Relaxed structures: W2MnB2

In W2MnB2, every W atom was replaced by Cr, Nb or Mo. Each began in the structure of W2MnB2, and the atoms and the lattice relaxed within its symmetry.

Mo2MnB2 (P4/mbm), spin-polarized, not the ground state, relaxed in PBEsol (VASP):
{"group": "P4/mbm", "cell": {"a": 5.745, "c": 3.137}, "sites": [["B", "4g", 0.1139, 0.3861, 0], ["Mn", "2a", 0, 0, 0], ["Mo", "4h", 0.1779, 0.6779, 0.5]]}

Cr2MnB2 (P4/mbm), held on the lattice of W2MnB2, spin-polarized, relaxed in PBEsol (VASP):
{"group": "P4/mbm", "cell": {"a": 5.743, "c": 3.156}, "sites": [["B", "4g", 0.114, 0.386, 0], ["Cr", "4h", 0.1738, 0.6738, 0.5], ["Mn", "2a", 0, 0, 0]]}
